Relaxed structures: Ga2SeS

A uniaxial stress strained Ga2SeS along [100]. Positive strain is tensile. Indices refer to the conventional cell of the ordered crystal (Cm). The atoms and the rest of the lattice relaxed, so that the only stress is the imposed one.

Ga2SeS (Cm), relaxed in HSE06+D3 (VASP):
{"group": "Cm", "cell": {"a": 9.941, "b": 3.695, "c": 5.591, "beta": 105.76}, "sites": [["Ga", "2a", 0.1129, 0, 0.4569], ["Ga", "2a", 0.3894, 0.5, 0.5602], ["S", "2a", 0.3286, 0, 0.7699], ["Se", "2a", 0.169, 0.5, 0.2129]]}

Ga2SeS (Cm), -1% uniaxial strain along [100], relaxed in HSE06+D3 (VASP):
{"group": "Cm", "cell": {"a": 9.84, "b": 3.696, "c": 5.677, "beta": 105.43}, "sites": [["Ga", "2a", 0.113, 0, 0.4556], ["Ga", "2a", 0.3893, 0.5, 0.5612], ["S", "2a", 0.328, 0, 0.7675], ["Se", "2a", 0.1697, 0.5, 0.2156]]}

Ga2SeS (Cm), -1% uniaxial strain along [100], relaxed in rev-vdW-DF2 (VASP) (doubtful: it relaxed to a cell whose proportions differ from the given one's by over 8%):
{"group": "Cm", "cell": {"a": 10.093, "b": 3.733, "c": 5.175, "beta": 106.83}, "sites": [["Ga", "2a", 0.112, 0, 0.4564], ["Ga", "2a", 0.3907, 0.5, 0.5625], ["S", "2a", 0.3317, 0, 0.7932], ["Se", "2a", 0.1657, 0.5, 0.1878]]}

Ga2SeS (Cm), -1% uniaxial strain along [100], relaxed in r2SCAN+D3(BJ) (VASP):
{"group": "Cm", "cell": {"a": 9.923, "b": 3.694, "c": 5.321, "beta": 106.28}, "sites": [["Ga", "2a", 0.1096, 0, 0.4376], ["Ga", "2a", 0.3878, 0.5, 0.5443], ["S", "2a", 0.1697, 0.5, 0.217], ["Se", "2a", 0.3329, 0, 0.8011]]}

Ga2SeS (Cm), -2% uniaxial strain along [100], relaxed in HSE06+D3 (VASP):
{"group": "Cm", "cell": {"a": 9.741, "b": 3.698, "c": 5.753, "beta": 105.12}, "sites": [["Ga", "2a", 0.1132, 0, 0.4545], ["Ga", "2a", 0.3891, 0.5, 0.5621], ["S", "2a", 0.3275, 0, 0.7656], ["Se", "2a", 0.1703, 0.5, 0.2178]]}

Ga2SeS (Cm), -2% uniaxial strain along [100], relaxed in rev-vdW-DF2 (VASP) (doubtful: it relaxed to a cell whose proportions differ from the given one's by over 8%):
{"group": "Cm", "cell": {"a": 9.991, "b": 3.731, "c": 5.264, "beta": 106.43}, "sites": [["Ga", "2a", 0.1121, 0, 0.4549], ["Ga", "2a", 0.3906, 0.5, 0.5637], ["S", "2a", 0.3307, 0, 0.7901], ["Se", "2a", 0.1667, 0.5, 0.1913]]}

Ga2SeS (Cm), -2% uniaxial strain along [100], relaxed in r2SCAN+D3(BJ) (VASP):
{"group": "Cm", "cell": {"a": 9.823, "b": 3.694, "c": 5.412, "beta": 105.88}, "sites": [["Ga", "2a", 0.1123, 0, 0.4544], ["Ga", "2a", 0.3902, 0.5, 0.5633], ["S", "2a", 0.3295, 0, 0.7802], ["Se", "2a", 0.1681, 0.5, 0.2021]]}

Ga2SeS (Cm), -3% uniaxial strain along [100], relaxed in HSE06+D3 (VASP):
{"group": "Cm", "cell": {"a": 9.642, "b": 3.7, "c": 5.823, "beta": 104.82}, "sites": [["Ga", "2a", 0.1133, 0, 0.4533], ["Ga", "2a", 0.3889, 0.5, 0.563], ["S", "2a", 0.3269, 0, 0.7641], ["Se", "2a", 0.1708, 0.5, 0.2196]]}

Ga2SeS (Cm), -3% uniaxial strain along [100], relaxed in rev-vdW-DF2 (VASP) (doubtful: it relaxed to a cell whose proportions differ from the given one's by over 8%):
{"group": "Cm", "cell": {"a": 9.889, "b": 3.73, "c": 5.359, "beta": 106.03}, "sites": [["Ga", "2a", 0.1096, 0, 0.4351], ["Ga", "2a", 0.3878, 0.5, 0.5466], ["S", "2a", 0.1702, 0.5, 0.2131], ["Se", "2a", 0.3324, 0, 0.8052]]}

Ga2SeS (Cm), -3% uniaxial strain along [100], relaxed in r2SCAN+D3(BJ) (VASP):
{"group": "Cm", "cell": {"a": 9.723, "b": 3.694, "c": 5.496, "beta": 105.53}, "sites": [["Ga", "2a", 0.1124, 0, 0.4529], ["Ga", "2a", 0.3901, 0.5, 0.5646], ["S", "2a", 0.3286, 0, 0.7777], ["Se", "2a", 0.1689, 0.5, 0.2048]]}

Ga2SeS (Cm), -3% uniaxial strain along [100], other dimensions held, relaxed in HSE06+D3 (VASP):
{"group": "Cm", "cell": {"a": 9.642, "b": 3.695, "c": 5.584, "beta": 105.32}, "sites": [["Ga", "2a", 0.1129, 0, 0.4517], ["Ga", "2a", 0.3894, 0.5, 0.5652], ["S", "2a", 0.3281, 0, 0.7745], ["Se", "2a", 0.1696, 0.5, 0.2085]]}

Ga2SeS (Cm), -3% uniaxial strain along [100], other dimensions held, relaxed in rev-vdW-DF2 (VASP) (doubtful: it relaxed to a cell whose proportions differ from the given one's by over 8%):
{"group": "Cm", "cell": {"a": 9.889, "b": 3.734, "c": 5.08, "beta": 106.73}, "sites": [["Ga", "2a", 0.1117, 0, 0.4527], ["Ga", "2a", 0.3909, 0.5, 0.5665], ["S", "2a", 0.3319, 0, 0.8001], ["Se", "2a", 0.1656, 0.5, 0.1808]]}

Ga2SeS (Cm), -3% uniaxial strain along [100], other dimensions held, relaxed in r2SCAN+D3(BJ) (VASP):
{"group": "Cm", "cell": {"a": 9.723, "b": 3.694, "c": 5.23, "beta": 106.21}, "sites": [["Ga", "2a", 0.1094, 0, 0.4337], ["Ga", "2a", 0.3882, 0.5, 0.5481], ["S", "2a", 0.1694, 0.5, 0.2103], ["Se", "2a", 0.333, 0, 0.8079]]}
